Lu3La3MoSb2 (P-62m)

The starting structure is that of Lu6MoSb2 (P-62m), with half of the Lu replaced by La in one ordered arrangement.

How was it computed?
Structure relaxed by r2SCAN in the program VASP. Also run on that structure: all-electron LDA (Elk). Relaxed separately: PBEsol (VASP) and the machine-learned potential PET-OMAD-S.

Computing times, on virtual CPUs of a shared AMD EPYC server
Method | k-points | One run
r2SCAN (VASP) | 5×5×7 | not given
PBEsol (VASP) | 5×5×7 | not given
LDA (Elk) | 5×5×7 | 28 min on 8 CPUs
SCAN (VASP) | 5×5×7 | not given
PET-OMAD-S | n/a | under 1 s on 1 CPU
One run is the wall time to compute the 9-atom cell from scratch, at fixed geometry with those k-points, plus any analysis of its bands, orbitals and charges, which differs between methods.

The density of states is a broadened average over interpolated bands, and can be 20% or more from the value at the Fermi level itself.

Where are the atoms?
{"space_group": "P-62m (No. 189)", "abc_angstrom": [8.283, 8.283, 4.486], "angles": [90, 90, 120], "sites": [["Mo", "1b", 0, 0, 0.5], ["Sb", "2c", 0.3333, 0.6667, 0], ["La", "3g", 0, 0.5994, 0.5], ["Lu", "3f", 0, 0.2283, 0]]}

What does the calculation predict?
Method | Formation energy (eV/atom) | Volume per atom (Å³) | Bulk modulus (GPa) | Density of states at E_F (states/eV per atom)
r2SCAN | −0.682 | 29.62 | n/a | 0.76
PBEsol | −0.572 | 28.20 | n/a | 0.87
PET-OMAD-S | −0.557 | 28.26 | 61 | n/a
LDA | n/a | n/a | n/a | 0.88

It has no band gap in r2SCAN.

What is known of its stability?
At 0 K, PET-OMAD-S finds no imaginary vibration in a supercell of 18 atoms.